Relaxed structures: CoCuAl

Films of CoCuAl with (110) faces were cut to different thicknesses. Each has the bulk's composition, and bare surfaces. The in-plane lattice was held at the bulk's, and all atoms relaxed.

The (110) surface of CoCuAl (F-43m), 3.9 Å film, spin-polarized, relaxed in PBEsol (GPAW):
6
Lattice="5.4745 0 0 0 3.8711 0 0 0 14.9321" pbc="T T F"
Cu 0.139 1.936 6.148
Al 4.049 0 6.578
Co 1.286 0 7.008
Co 4.023 1.936 7.924
Al 1.312 1.936 8.354
Cu 2.877 0 8.784

The (110) surface of CoCuAl (F-43m), 5.8 Å film, spin-polarized, relaxed in PBEsol (GPAW) (doubtful):
9
Lattice="5.4745 0 0 0 3.8711 0 0 0 16.8641" pbc="T T F"
Cu 0.084 1.936 6.152
Co 1.35 0 6.535
Al 4.431 0 6.978
Cu 2.542 0 8.432
Al 0.989 1.936 8.432
Co 3.901 1.936 8.432
Al 4.431 0 9.886
Co 1.35 0 10.329
Cu 0.084 1.936 10.712

The (110) surface of CoCuAl (F-43m), 7.7 Å film, spin-polarized, relaxed in PBEsol (GPAW):
12
Lattice="5.4745 0 0 0 3.8711 0 0 0 18.7962" pbc="T T F"
Cu 0.683 1.936 6.55
Co 3.101 1.936 6.58
Al 4.745 0 6.963
Co 2.387 0 7.701
Cu 4.2 1.936 8.602
Al 1.307 1.936 8.838
Al 4.044 0 9.958
Cu 1.463 0 10.194
Co 5.125 1.936 11.095
Al 2.007 1.936 11.833
Co 0.364 0 12.216
Cu 3.421 0 12.247

The (110) surface of CoCuAl (F-43m), 9.7 Å film, spin-polarized, relaxed in PBEsol (GPAW):
15
Lattice="5.4745 0 0 0 3.8711 0 0 0 20.7283" pbc="T T F"
Cu 0.052 1.936 6.08
Co 1.378 0 6.509
Al 4.662 0 7.292
Al 1.14 1.936 8.24
Cu 2.583 0 8.442
Co 3.929 1.936 8.569
Co 1.304 0 10.364
Al 4.053 0 10.364
Cu 0 1.936 10.364
Co 3.929 1.936 12.16
Cu 2.583 0 12.287
Al 1.14 1.936 12.488
Al 4.662 0 13.437
Co 1.378 0 14.22
Cu 0.052 1.936 14.649
